Relaxed structures: SrPb5Te6

In SrPb5Te6, every Te atom was replaced by S or Se. Each began in the structure of SrPb5Te6, and the atoms and the lattice relaxed within its symmetry.

SrPb5Te6 (C2/m), relaxed in optPBE-vdW (VASP):
{"group": "C2/m", "cell": {"a": 8.122, "b": 14.06, "c": 8.118, "beta": 109.45}, "sites": [["Pb", "2d", 0, 0.5, 0.5], ["Pb", "4g", 0, 0.3337, 0], ["Pb", "4h", 0, 0.1665, 0.5], ["Sr", "2a", 0, 0, 0], ["Te", "4i", 0.2474, 0.5, 0.2506], ["Te", "8j", 0.2481, 0.3319, 0.7485]]}

SrPb5Te6 (C2/m), relaxed in r2SCAN+SOC (our DFT code):
{"group": "C2/m", "cell": {"a": 8.043, "b": 13.925, "c": 8.039, "beta": 109.45}, "sites": [["Pb", "2d", 0, 0.5, 0.5], ["Pb", "4g", 0, 0.3334, 0], ["Pb", "4h", 0, 0.1657, 0.5], ["Sr", "2a", 0, 0, 0], ["Te", "4i", 0.246, 0.5, 0.2507], ["Te", "8j", 0.2471, 0.3313, 0.7476]]}

SrPb5Te6 (C2/m), relaxed in r2SCAN0 (our DFT code):
{"group": "C2/m", "cell": {"a": 8.016, "b": 13.886, "c": 8.012, "beta": 109.45}, "sites": [["Pb", "2d", 0, 0.5, 0.5], ["Pb", "4g", 0, 0.3338, 0], ["Pb", "4h", 0, 0.1665, 0.5], ["Sr", "2a", 0, 0, 0], ["Te", "4i", 0.2459, 0.5, 0.2507], ["Te", "8j", 0.247, 0.3313, 0.7474]]}

SrPb5Te6 (C2/m), relaxed in vdW-DF-cx (SIESTA):
{"group": "C2/m", "cell": {"a": 8.0, "b": 13.852, "c": 7.992, "beta": 109.46}, "sites": [["Pb", "2d", 0, 0.5, 0.5], ["Pb", "4g", 0, 0.3331, 0], ["Pb", "4h", 0, 0.1656, 0.5], ["Sr", "2a", 0, 0, 0], ["Te", "4i", 0.2468, 0.5, 0.2503], ["Te", "8j", 0.2478, 0.3318, 0.7482]]}

SrPb5S6 (C2/m), relaxed in PBEsol (our DFT code):
{"group": "C2/m", "cell": {"a": 7.249, "b": 12.556, "c": 7.25, "beta": 109.46}, "sites": [["Pb", "2d", 0, 0.5, 0.5], ["Pb", "4g", 0, 0.3334, 0], ["Pb", "4h", 0, 0.1665, 0.5], ["S", "4i", 0.2497, 0, 0.7504], ["S", "8j", 0.2494, 0.1665, 0.2491], ["Sr", "2a", 0, 0, 0]]}

SrPb5S6 (C2/m), relaxed in r2SCAN (our DFT code):
{"group": "C2/m", "cell": {"a": 7.336, "b": 12.706, "c": 7.337, "beta": 109.46}, "sites": [["Pb", "2d", 0, 0.5, 0.5], ["Pb", "4g", 0, 0.3334, 0], ["Pb", "4h", 0, 0.1668, 0.5], ["S", "4i", 0.2496, 0, 0.7504], ["S", "8j", 0.2494, 0.1665, 0.2491], ["Sr", "2a", 0, 0, 0]]}

SrPb5S6 (C2/m), relaxed in optPBE-vdW (VASP):
{"group": "C2/m", "cell": {"a": 7.398, "b": 12.812, "c": 7.398, "beta": 109.46}, "sites": [["Pb", "2d", 0, 0.5, 0.5], ["Pb", "4g", 0, 0.3334, 0], ["Pb", "4h", 0, 0.1669, 0.5], ["S", "4i", 0.2486, 0, 0.7504], ["S", "8j", 0.2486, 0.166, 0.2484], ["Sr", "2a", 0, 0, 0]]}

SrPb5S6 (C2/m), relaxed in r2SCAN+SOC (our DFT code):
{"group": "C2/m", "cell": {"a": 7.326, "b": 12.69, "c": 7.328, "beta": 109.46}, "sites": [["Pb", "2d", 0, 0.5, 0.5], ["Pb", "4g", 0, 0.3332, 0], ["Pb", "4h", 0, 0.1663, 0.5], ["S", "4i", 0.2497, 0, 0.7502], ["S", "8j", 0.2495, 0.1666, 0.2492], ["Sr", "2a", 0, 0, 0]]}

SrPb5S6 (C2/m), relaxed in r2SCAN0 (our DFT code):
{"group": "C2/m", "cell": {"a": 7.313, "b": 12.676, "c": 7.315, "beta": 109.46}, "sites": [["Pb", "2d", 0, 0.5, 0.5], ["Pb", "4g", 0, 0.3332, 0], ["Pb", "4h", 0, 0.1665, 0.5], ["S", "4i", 0.2497, 0, 0.7501], ["S", "8j", 0.2495, 0.1665, 0.2493], ["Sr", "2a", 0, 0, 0]]}

SrPb5Se6 (C2/m), relaxed in optPBE-vdW (VASP):
{"group": "C2/m", "cell": {"a": 7.668, "b": 13.279, "c": 7.667, "beta": 109.46}, "sites": [["Pb", "2d", 0, 0.5, 0.5], ["Pb", "4g", 0, 0.3335, 0], ["Pb", "4h", 0, 0.1669, 0.5], ["Se", "4i", 0.25, 0, 0.7501], ["Se", "8j", 0.2497, 0.1667, 0.2495], ["Sr", "2a", 0, 0, 0]]}

SrPb5Se6 (C2/m), relaxed in r2SCAN+SOC (our DFT code):
{"group": "C2/m", "cell": {"a": 7.584, "b": 13.135, "c": 7.584, "beta": 109.46}, "sites": [["Pb", "2d", 0, 0.5, 0.5], ["Pb", "4g", 0, 0.3333, 0], ["Pb", "4h", 0, 0.1661, 0.5], ["Se", "4i", 0.2488, 0.5, 0.25], ["Se", "8j", 0.2494, 0.3327, 0.7498], ["Sr", "2a", 0, 0, 0]]}

SrPb5Se6 (C2/m), relaxed in r2SCAN0 (our DFT code):
{"group": "C2/m", "cell": {"a": 7.566, "b": 13.113, "c": 7.567, "beta": 109.46}, "sites": [["Pb", "2d", 0, 0.5, 0.5], ["Pb", "4g", 0, 0.3334, 0], ["Pb", "4h", 0, 0.1667, 0.5], ["Se", "4i", 0.2488, 0.5, 0.25], ["Se", "8j", 0.2493, 0.3327, 0.7496], ["Sr", "2a", 0, 0, 0]]}

SrPb5Se6 (C2/m), relaxed in vdW-DF-cx (SIESTA):
{"group": "C2/m", "cell": {"a": 7.566, "b": 13.105, "c": 7.567, "beta": 109.46}, "sites": [["Pb", "2d", 0, 0.5, 0.5], ["Pb", "4g", 0, 0.3335, 0], ["Pb", "4h", 0, 0.1668, 0.5], ["Se", "4i", 0.2499, 0.5, 0.2497], ["Se", "8j", 0.2497, 0.1667, 0.2494], ["Sr", "2a", 0, 0, 0]]}
